Relaxed structures: Y2Ge2O7

In Y2Ge2O7, every Y atom was replaced by Al, Sc, Ga or In. Each began in the structure of Y2Ge2O7, and the atoms and the lattice relaxed within its symmetry.

Al2Ge2O7 (C2/m), unstable to distortion according to a learned potential, relaxed in r2SCAN (our DFT code):
{"group": "C2/m", "cell": {"a": 5.97, "b": 8.292, "c": 4.853, "beta": 102.18}, "sites": [["Al", "4g", 0, 0.3117, 0], ["Ge", "4i", 0.2499, 0, 0.39], ["O", "2c", 0, 0, 0.5], ["O", "4i", 0.07, 0.5, 0.2583], ["O", "8j", 0.2336, 0.1798, 0.1959]]}

Al2Ge2O7 (C2/m), unstable to distortion according to a learned potential, relaxed in r2SCAN+D3(BJ) (our DFT code):
{"group": "C2/m", "cell": {"a": 5.96, "b": 8.266, "c": 4.841, "beta": 102.19}, "sites": [["Al", "4g", 0, 0.3117, 0], ["Ge", "4i", 0.2499, 0.5, 0.6097], ["O", "2c", 0, 0, 0.5], ["O", "4i", 0.07, 0.5, 0.2579], ["O", "8j", 0.2339, 0.1803, 0.1967]]}

Al2Ge2O7 (C2/m), unstable to distortion according to a learned potential, relaxed in LDA (CP2K):
{"group": "C2/m", "cell": {"a": 5.929, "b": 8.225, "c": 4.788, "beta": 101.9}, "sites": [["Al", "4g", 0, 0.3114, 0], ["Ge", "4i", 0.2491, 0, 0.3909], ["O", "2c", 0, 0, 0.5], ["O", "4i", 0.0708, 0.5, 0.2584], ["O", "8j", 0.2359, 0.1795, 0.1972]]}

Sc2Ge2O7 (C2/m), relaxed in LDA (CP2K):
{"group": "C2/m", "cell": {"a": 6.494, "b": 8.566, "c": 4.845, "beta": 102.48}, "sites": [["Ge", "4i", 0.2372, 0, 0.4047], ["O", "2c", 0, 0, 0.5], ["O", "4i", 0.086, 0.5, 0.2694], ["O", "8j", 0.2395, 0.1678, 0.2055], ["Sc", "4g", 0, 0.3086, 0]]}

Ga2Ge2O7 (C2/m), relaxed in LDA (CP2K):
{"group": "C2/m", "cell": {"a": 6.088, "b": 8.392, "c": 4.827, "beta": 101.55}, "sites": [["Ga", "4g", 0, 0.3083, 0], ["Ge", "4i", 0.2477, 0, 0.3959], ["O", "2c", 0, 0, 0.5], ["O", "4i", 0.0714, 0.5, 0.265], ["O", "8j", 0.2384, 0.177, 0.2042]]}

In2Ge2O7 (C2/m), held on the lattice of Y2Ge2O7, relaxed in r2SCAN (our DFT code):
{"group": "C2/m", "cell": {"a": 7.004, "b": 9.138, "c": 4.956, "beta": 102.1}, "sites": [["Ge", "4i", 0.2263, 0, 0.405], ["In", "4g", 0, 0.3099, 0], ["O", "2c", 0, 0, 0.5], ["O", "4i", 0.0994, 0.5, 0.2757], ["O", "8j", 0.2351, 0.1606, 0.2047]]}

In2Ge2O7 (C2/m), held on the lattice of Y2Ge2O7, relaxed in PBEsol (our DFT code):
{"group": "C2/m", "cell": {"a": 6.968, "b": 9.121, "c": 4.959, "beta": 102.1}, "sites": [["Ge", "4i", 0.2284, 0, 0.4044], ["In", "4g", 0, 0.3093, 0], ["O", "2c", 0, 0, 0.5], ["O", "4i", 0.0954, 0.5, 0.2752], ["O", "8j", 0.2363, 0.1621, 0.2047]]}

In2Ge2O7 (C2/m), held on the lattice of Y2Ge2O7, relaxed in r2SCAN+D3(BJ) (our DFT code):
{"group": "C2/m", "cell": {"a": 6.995, "b": 9.097, "c": 4.943, "beta": 101.97}, "sites": [["Ge", "4i", 0.2269, 0, 0.4058], ["In", "4g", 0, 0.3093, 0], ["O", "2c", 0, 0, 0.5], ["O", "4i", 0.0991, 0.5, 0.2751], ["O", "8j", 0.2356, 0.1611, 0.2054]]}

In2Ge2O7 (C2/m), held on the lattice of Y2Ge2O7, relaxed in LDA (CP2K):
{"group": "C2/m", "cell": {"a": 6.918, "b": 8.973, "c": 4.867, "beta": 101.88}, "sites": [["Ge", "4i", 0.2274, 0, 0.4074], ["In", "4g", 0, 0.3077, 0], ["O", "2c", 0, 0, 0.5], ["O", "4i", 0.0975, 0.5, 0.2749], ["O", "8j", 0.2373, 0.1621, 0.2084]]}
